Relaxed structures: Ti4FeNi

Films of Ti4FeNi were cut with (110) or (101) faces. Each has the bulk's composition, and bare surfaces. The in-plane lattice was held at the bulk's, and all atoms relaxed.

Ti4FeNi (P4/mmm), relaxed in PBEsol:
{"group": "P4/mmm", "cell": {"a": 2.957, "c": 9.508}, "sites": [["Fe", "1a", 0, 0, 0], ["Ni", "1d", 0.5, 0.5, 0.5], ["Ti", "2g", 0, 0, 0.341], ["Ti", "2h", 0.5, 0.5, 0.152]]}

Ti4FeNi (P4/mmm), relaxed in r2SCAN+rVV10:
{"group": "P4/mmm", "cell": {"a": 2.971, "c": 9.58}, "sites": [["Fe", "1a", 0, 0, 0], ["Ni", "1d", 0.5, 0.5, 0.5], ["Ti", "2g", 0, 0, 0.3414], ["Ti", "2h", 0.5, 0.5, 0.1517]]}

The (110) surface of Ti4FeNi (P4/mmm), 8.4 Å film, relaxed in r2SCAN:
24
Lattice="9.614 0 0 0 4.2128 0 0 0 19.2762" pbc="T T F"
Ti 3.347 2.106 6.518
Ti 6.267 2.106 6.518
Ti 1.367 0 6.554
Ni 4.807 0 6.644
Ti 8.247 0 6.554
Fe 0 2.106 6.674
Ni 4.807 2.106 8.505
Fe 0 0 8.555
Ti 3.269 0 8.575
Ti 6.345 0 8.575
Ti 1.481 2.106 8.574
Ti 8.133 2.106 8.574
Ti 1.481 0 10.702
Ti 8.133 0 10.702
Fe 0 2.106 10.721
Ti 3.269 2.106 10.701
Ti 6.345 2.106 10.701
Ni 4.807 0 10.772
Fe 0 0 12.602
Ni 4.807 2.106 12.632
Ti 1.367 2.106 12.722
Ti 8.247 2.106 12.722
Ti 3.347 0 12.759
Ti 6.267 0 12.759

The (110) surface of Ti4FeNi (P4/mmm), 8.4 Å film, relaxed in PBEsol:
24
Lattice="9.5084 0 0 0 4.1824 0 0 0 19.2762" pbc="T T F"
Ti 3.305 2.091 6.528
Ti 6.203 2.091 6.528
Ti 1.36 0 6.574
Ti 8.149 0 6.574
Ni 4.754 0 6.651
Fe 0 2.091 6.701
Ni 4.754 2.091 8.522
Fe 0 0 8.564
Ti 3.232 0 8.579
Ti 6.276 0 8.579
Ti 1.474 2.091 8.581
Ti 8.034 2.091 8.581
Ti 1.474 0 10.695
Ti 8.034 0 10.695
Fe 0 2.091 10.712
Ti 3.232 2.091 10.697
Ti 6.276 2.091 10.697
Ni 4.754 0 10.754
Fe 0 0 12.575
Ni 4.754 2.091 12.625
Ti 3.305 0 12.748
Ti 6.203 0 12.748
Ti 1.36 2.091 12.703
Ti 8.149 2.091 12.703

The (110) surface of Ti4FeNi (P4/mmm), 8.4 Å film, relaxed in r2SCAN+rVV10:
24
Lattice="9.5797 0 0 0 4.2022 0 0 0 19.2762" pbc="T T F"
Ti 3.333 2.101 6.516
Ti 6.247 2.101 6.516
Ti 1.366 0 6.554
Ni 4.79 0 6.648
Ti 8.214 0 6.554
Fe 0 2.101 6.678
Ni 4.79 2.101 8.514
Fe 0 0 8.56
Ti 3.258 0 8.577
Ti 6.321 0 8.577
Ti 1.478 2.101 8.577
Ti 8.102 2.101 8.577
Ti 1.478 0 10.699
Ti 8.102 0 10.699
Fe 0 2.101 10.717
Ti 3.258 2.101 10.699
Ti 6.321 2.101 10.699
Ni 4.79 0 10.762
Fe 0 0 12.598
Ni 4.79 2.101 12.628
Ti 1.366 2.101 12.722
Ti 8.214 2.101 12.722
Ti 3.333 0 12.76
Ti 6.247 0 12.76

The (101) surface of Ti4FeNi (P4/mmm), 11.3 Å film, relaxed in r2SCAN:
24
Lattice="10.0649 0 0 0 2.9789 0 0 0 23.4395" pbc="T T F"
Ti 0.208 1.489 6.422
Ti 6.162 0 6.655
Ni 4.358 1.489 7.523
Fe 9.076 0 7.568
Ti 2.175 0 8.049
Ti 7.292 1.489 8.573
Ti 0.12 1.489 9.267
Ti 5.059 0 9.376
Ni 3.097 1.489 9.911
Fe 8.296 0 10.34
Ti 1.47 0 11.224
Ti 6.406 1.489 11.385
Ti 9.272 1.489 12.054
Ti 4.144 0 12.216
Fe 7.382 0 13.099
Ni 2.516 1.489 13.529
Ti 0.554 0 14.064
Ti 5.493 1.489 14.172
Ti 8.386 1.489 14.866
Ti 3.438 0 15.39
Fe 6.602 0 15.871
Ni 1.255 1.489 15.916
Ti 9.517 0 16.785
Ti 5.405 1.489 17.017

The (101) surface of Ti4FeNi (P4/mmm), 11.3 Å film, relaxed in PBEsol:
24
Lattice="9.9578 0 0 0 2.9574 0 0 0 23.4395" pbc="T T F"
Ti 0.295 1.479 6.477
Ti 6.178 0 6.678
Ni 4.34 1.479 7.549
Fe 9.046 0 7.608
Ti 2.18 0 8.119
Ti 7.253 1.479 8.587
Ti 0.157 1.479 9.305
Ti 5.053 0 9.371
Ni 3.118 1.479 9.987
Fe 8.23 0 10.36
Ti 1.448 0 11.245
Ti 6.336 1.479 11.37
Ti 9.175 1.479 12.069
Ti 4.106 0 12.194
Fe 7.281 0 13.08
Ni 2.436 1.479 13.453
Ti 0.5 0 14.069
Ti 5.397 1.479 14.134
Ti 8.258 1.479 14.853
Ti 3.373 0 15.32
Fe 6.465 0 15.832
Ni 1.213 1.479 15.891
Ti 9.333 0 16.762
Ti 5.259 1.479 16.963

The (101) surface of Ti4FeNi (P4/mmm), 11.3 Å film, relaxed in r2SCAN+rVV10:
24
Lattice="10.03 0 0 0 2.9714 0 0 0 23.4395" pbc="T T F"
Ti 0.236 1.486 6.435
Ti 6.152 0 6.656
Ni 4.344 1.486 7.53
Fe 9.056 0 7.58
Ti 2.177 0 8.067
Ti 7.275 1.486 8.575
Ti 0.126 1.486 9.279
Ti 5.052 0 9.376
Ni 3.102 1.486 9.934
Fe 8.269 0 10.344
Ti 1.464 0 11.231
Ti 6.382 1.486 11.379
Ti 9.241 1.486 12.061
Ti 4.129 0 12.208
Fe 7.355 0 13.096
Ni 2.491 1.486 13.505
Ti 0.541 0 14.064
Ti 5.467 1.486 14.161
Ti 8.349 1.486 14.864
Ti 3.417 0 15.372
Fe 6.568 0 15.86
Ni 1.249 1.486 15.909
Ti 9.471 0 16.784
Ti 5.358 1.486 17.005
